Relaxed structures: Cu3Ge

In Cu3Ge, every Cu atom was replaced by Zn, Ag or Au. Each began in the structure of Cu3Ge, and the atoms and the lattice relaxed within its symmetry.

Cu3Ge (P63/mmc), relaxed in r2SCAN (VASP):
{"group": "P6_3/mmc", "cell": {"a": 5.236, "c": 4.178}, "sites": [["Cu", "6h", 0.1646, 0.3292, 0.75], ["Ge", "2c", "1/3", "2/3", 0.25]]}

Zn3Ge (P63/mmc), unstable to distortion according to a learned potential, relaxed in r2SCAN (VASP):
{"group": "P6_3/mmc", "cell": {"a": 5.398, "c": 5.061}, "sites": [["Ge", "2c", "1/3", "2/3", 0.25], ["Zn", "6h", 0.1658, 0.3315, 0.75]]}

Zn3Ge (P63/mmc), unstable to distortion according to a learned potential, relaxed in PBEsol (VASP):
{"group": "P6_3/mmc", "cell": {"a": 5.422, "c": 4.93}, "sites": [["Ge", "2c", "1/3", "2/3", 0.25], ["Zn", "6h", 0.1653, 0.3306, 0.75]]}

Au3Ge (P63/mmc), relaxed in r2SCAN (VASP):
{"group": "P6_3/mmc", "cell": {"a": 5.651, "c": 5.188}, "sites": [["Au", "6h", 0.1665, 0.3329, 0.75], ["Ge", "2c", "1/3", "2/3", 0.25]]}

Zn3Ge (P63/mmc), held on the lattice of Cu3Ge, relaxed in r2SCAN (VASP):
{"group": "P6_3/mmc", "cell": {"a": 5.237, "c": 4.178}, "sites": [["Ge", "2c", "1/3", "2/3", 0.25], ["Zn", "6h", 0.1635, 0.3269, 0.75]]}

Zn3Ge (P63/mmc), held on the lattice of Cu3Ge, relaxed in PBEsol (VASP):
{"group": "P6_3/mmc", "cell": {"a": 5.213, "c": 4.168}, "sites": [["Ge", "2c", "1/3", "2/3", 0.25], ["Zn", "6h", 0.1636, 0.3271, 0.75]]}
